Cubic Ir7Hg from first principles

Ir7Hg was derived from Ir7In (Fm-3m) by replacing In by Hg.

How was it computed?
We optimised the atoms and lattice with plane-wave r2SCAN in VASP, keeping the symmetry. We then ran the hybrid HSE06 (VASP) on the result. For comparison we relaxed it with PBEsol (VASP).

Computing times, on virtual CPUs of a shared Intel Xeon server
Method | k-points | One run
r2SCAN (VASP) | 9×9×9 | 3.9 min on 1 CPU
PBEsol (VASP) | 9×9×9 | 82 s on 1 CPU
r2SCAN+rVV10 (VASP) | 9×9×9 | 4.8 min on 1 CPU
HSE06 (VASP) | 8×8×8 | 51 min on 16 CPUs
One run is the wall time to compute the 8-atom cell from scratch, at fixed geometry with those k-points, plus any analysis of its bands, orbitals and charges, which differs between methods. HSE06 (VASP) takes its exact exchange from every second k-point along each axis.

HSE06 tends to make a metal's bands too wide and its moments too large, so a GGA is often nearer to measurement. The density of states is a broadened average over interpolated bands, and can be 20% or more from the value at the Fermi level itself.

What does the calculation predict?
Property | Method and value
Formation energy (eV/atom) | r2SCAN gives 0.296, PBEsol gives 0.283
Volume per atom (Å³) | r2SCAN gives 14.94, PBEsol gives 14.70
Bulk modulus (GPa) | r2SCAN gives 325, PBEsol gives 338
Density of states at E_F (states/eV per atom) | r2SCAN gives 0.97, HSE06 gives 0.54, PBEsol gives 1.04
Shear modulus (GPa) | r2SCAN gives 161, PBEsol gives 164
Debye temperature from elasticity (K) | r2SCAN gives 370, PBEsol gives 372

It has no band gap in r2SCAN, and the states at the Fermi level are mainly Ir d. It has none in HSE06 either. The tight-binding model GFN1-xTB has no result, as it failed a test of convergence.

What is known of its stability?
At 0 K, PBEsol finds no imaginary vibration at the zone centre. In r2SCAN it is unstable against its elements.

Where are the atoms?
The crystal is cubic (Fm-3m). Its primitive cell in fractional coordinates:
a, b, c = 5.529, 5.529, 5.529 Å; α, β, γ = 60°, 60°, 60°
Hg 0.5 0.5 0.5
Ir 0 0 0
Ir 0.5 0 0
Ir 0.5 0 0.5
Ir 0 0.5 0.5
Ir 0 0.5 0
Ir 0.5 0.5 0
Ir 0 0 0.5